Relaxed structures: Sb2AsS2

In Sb2AsS2, one As atom in 6 was replaced by Cd or Pt. All runs used one cell of 30 atoms, in which the atoms and the lattice relaxed.

Cd substituting for As in Sb2AsS2 (C2/m), 1 in 6, relaxed in r2SCAN+D3(BJ):
30
Lattice="-5.5282 5.9106 0.1391 5.5282 5.9106 -0.1391 -5.284 0 -11.118" pbc="T T T"
S -1.326 3.946 -10.301
S -1.326 7.875 -10.301
S -6.83 5.911 -10.242
Sb -3.734 3.922 -10.056
Sb -3.734 7.899 -10.056
Sb -9.238 5.911 -9.774
S -3.526 5.911 -8.166
S -3.379 1.838 -8.073
S -3.379 9.983 -8.073
Sb -6.424 3.924 -7.366
Sb -1.188 5.911 -7.44
Sb -6.424 7.897 -7.366
Cd 1.808 5.911 -5.839
As -1.4 3.904 -5.658
As -1.4 7.917 -5.658
As -6.633 5.911 -5.63
As -3.839 3.874 -5.469
As -3.839 7.947 -5.469
Sb 1.181 3.916 -3.787
Sb -4.341 5.911 -3.795
Sb 1.181 7.905 -3.787
S -1.929 1.909 -2.91
S -1.85 5.911 -2.892
S -1.929 9.912 -2.91
Sb 3.953 5.911 -1.234
Sb -1.601 3.958 -1.125
Sb -1.601 7.864 -1.125
S 1.509 5.911 -0.812
S -4.011 3.92 -0.728
S -4.011 7.901 -0.728

Cd substituting for As in Sb2AsS2 (C2/m), 1 in 6, relaxed in rVV10:
30
Lattice="-5.592 6.0613 0.115 5.592 6.0613 -0.115 -5.3989 0 -11.3394" pbc="T T T"
S -1.357 4.048 -10.51
S -1.357 8.075 -10.51
S -6.94 6.061 -10.44
Sb -3.814 4.021 -10.226
Sb -3.814 8.102 -10.226
Sb -9.401 6.061 -9.984
S -3.616 6.061 -8.313
S -3.516 1.921 -8.249
S -3.516 10.202 -8.249
Sb -6.582 4.021 -7.58
Sb -1.206 6.061 -7.627
Sb -6.582 8.102 -7.58
As -1.41 4.009 -5.785
As -6.739 6.061 -5.81
As -1.41 8.114 -5.785
Cd 1.818 6.061 -5.684
As -3.913 3.987 -5.595
As -3.913 8.136 -5.595
Sb -4.377 6.061 -3.864
Sb 1.176 3.932 -3.767
Sb 1.176 8.191 -3.767
S -1.929 1.981 -2.997
S -1.853 6.061 -2.982
S -1.929 10.141 -2.997
Sb 3.978 6.061 -1.266
Sb -1.633 4.063 -1.161
Sb -1.633 8.06 -1.161
S -4.094 4.029 -0.768
S 1.498 6.061 -0.845
S -4.094 8.094 -0.768

Cd substituting for As in Sb2AsS2 (C2/m), 1 in 6, relaxed in HSE06+D3(BJ):
30
Lattice="-5.353 5.8366 0.1219 5.353 5.8366 -0.1219 -5.142 0 -10.7593" pbc="T T T"
S -1.309 3.894 -9.904
S -6.627 5.837 -9.875
S -1.309 7.779 -9.904
Sb -3.718 3.869 -9.74
Sb -3.718 7.805 -9.74
Sb -9.037 5.837 -9.473
S -3.523 5.837 -7.879
S -3.352 1.82 -7.789
S -3.352 9.853 -7.789
Sb -1.169 5.837 -7.287
Sb -6.199 3.889 -7.158
Sb -6.199 7.784 -7.158
Cd 1.665 5.837 -5.683
As -1.341 3.869 -5.483
As -1.341 7.804 -5.483
As -6.453 5.837 -5.416
As -3.757 3.823 -5.276
As -3.757 7.851 -5.276
Sb 1.103 3.89 -3.595
Sb -4.237 5.837 -3.612
Sb 1.103 7.783 -3.595
S -1.803 1.888 -2.843
S -1.716 5.837 -2.837
S -1.803 9.785 -2.843
Sb 3.92 5.837 -1.184
Sb -1.462 3.904 -1.1
Sb -1.462 7.769 -1.1
S -3.876 3.876 -0.772
S 1.473 5.837 -0.825
S -3.876 7.797 -0.772

Pt substituting for As in Sb2AsS2 (C2/m), 1 in 6, relaxed in r2SCAN+D3(BJ):
30
Lattice="-5.4727 5.9099 0.0979 5.4727 5.9099 -0.0979 -5.3123 0 -10.9574" pbc="T T T"
S -1.375 3.868 -10.088
S -6.857 5.91 -10.102
S -1.375 7.952 -10.088
Sb -3.773 3.993 -9.856
Sb -3.773 7.827 -9.856
Sb -9.273 5.91 -9.647
S -3.531 5.91 -8.031
S -3.446 1.739 -7.8
S -3.446 10.081 -7.8
Sb -1.044 5.91 -7.257
Sb -6.4 3.951 -7.24
Sb -6.4 7.869 -7.24
Pt 1.656 5.91 -5.967
As -1.456 3.922 -5.565
As -1.456 7.898 -5.565
As -6.78 5.91 -5.484
As -3.895 3.938 -5.361
As -3.895 7.882 -5.361
Sb 1.2 4.183 -3.997
Sb 1.2 7.637 -3.997
Sb -4.279 5.91 -3.559
S -1.856 1.875 -2.919
S -1.844 5.91 -2.894
S -1.856 9.945 -2.919
Sb 3.953 5.91 -1.298
Sb -1.591 3.931 -1.087
Sb -1.591 7.889 -1.087
S -3.997 3.901 -0.767
S 1.491 5.91 -0.762
S -3.997 7.919 -0.767

Pt substituting for As in Sb2AsS2 (C2/m), 1 in 6, relaxed in rVV10:
30
Lattice="-5.5655 6.0393 0.0857 5.5655 6.0393 -0.0857 -5.4304 0 -11.1658" pbc="T T T"
S -1.405 3.961 -10.27
S -6.981 6.039 -10.292
S -1.405 8.117 -10.27
Sb -3.851 4.076 -10.024
Sb -3.851 8.003 -10.024
Sb -9.444 6.039 -9.835
S -3.641 6.039 -8.162
S -3.559 1.79 -7.948
S -3.559 10.289 -7.948
Sb -6.553 4.035 -7.413
Sb -1.093 6.039 -7.428
Sb -6.553 8.044 -7.413
Pt 1.653 6.039 -6.009
As -1.473 4.014 -5.671
As -1.473 8.065 -5.671
As -6.915 6.039 -5.612
As -3.98 4.027 -5.472
As -3.98 8.052 -5.472
Sb 1.227 4.254 -4.021
Sb 1.227 7.825 -4.021
Sb -4.337 6.039 -3.614
S -1.857 1.918 -2.99
S -1.847 6.039 -2.972
S -1.857 10.16 -2.99
Sb 4.008 6.039 -1.305
Sb -1.636 4.013 -1.127
Sb -1.636 8.065 -1.127
S 1.475 2.055 -0.888
S 1.475 10.023 -0.888
S 1.495 6.039 -0.781

Pt substituting for As in Sb2AsS2 (C2/m), 1 in 6, relaxed in r2SCAN+rVV10:
30
Lattice="-5.4807 5.9193 0.0941 5.4807 5.9193 -0.0941 -5.3279 0 -10.9798" pbc="T T T"
S -1.385 3.873 -10.108
S -6.873 5.919 -10.121
S -1.385 7.966 -10.108
Sb -3.785 4 -9.875
Sb -3.785 7.838 -9.875
Sb -9.292 5.919 -9.666
S -3.542 5.919 -8.044
S -3.459 1.739 -7.808
S -3.459 10.099 -7.808
Sb -6.417 3.957 -7.253
Sb -1.05 5.919 -7.278
Sb -6.417 7.882 -7.253
Pt 1.655 5.919 -5.977
As -1.459 3.933 -5.576
As -1.459 7.906 -5.576
As -6.799 5.919 -5.495
As -3.903 3.946 -5.376
As -3.903 7.893 -5.376
Sb 1.201 4.189 -4.008
Sb 1.201 7.65 -4.008
Sb -4.287 5.919 -3.568
S -1.859 1.879 -2.929
S -1.848 5.919 -2.902
S -1.859 9.959 -2.929
Sb 3.956 5.919 -1.303
Sb -1.595 3.938 -1.09
Sb -1.595 7.9 -1.09
S -4.003 3.91 -0.767
S 1.492 5.919 -0.763
S -4.003 7.929 -0.767

Pt substituting for As in Sb2AsS2 (C2/m), 1 in 6, relaxed in HSE06+D3(BJ):
30
Lattice="-5.3031 5.8405 0.0771 5.3031 5.8405 -0.0771 -5.1832 0 -10.6186" pbc="T T T"
S -1.371 3.828 -9.725
S -6.659 5.84 -9.749
S -1.371 7.853 -9.725
Sb -3.767 3.934 -9.566
Sb -3.767 7.747 -9.566
Sb -9.071 5.84 -9.357
S -3.549 5.84 -7.749
S -3.425 1.729 -7.533
S -3.425 9.951 -7.533
Sb -6.201 3.908 -7.053
Sb -1.079 5.84 -7.137
Sb -6.201 7.773 -7.053
Pt 1.547 5.84 -5.732
As -1.4 3.901 -5.404
As -1.4 7.78 -5.404
As -6.576 5.84 -5.298
As -3.819 3.89 -5.187
As -3.819 7.791 -5.187
Sb 1.124 4.113 -3.777
Sb 1.124 7.568 -3.777
Sb -4.191 5.84 -3.42
S -1.727 1.871 -2.857
S -1.727 9.81 -2.857
S -1.728 5.84 -2.85
Sb 3.92 5.84 -1.218
Sb -1.459 3.885 -1.086
Sb -1.459 7.796 -1.086
S -3.862 3.858 -0.805
S 1.455 5.84 -0.783
S -3.862 7.823 -0.805
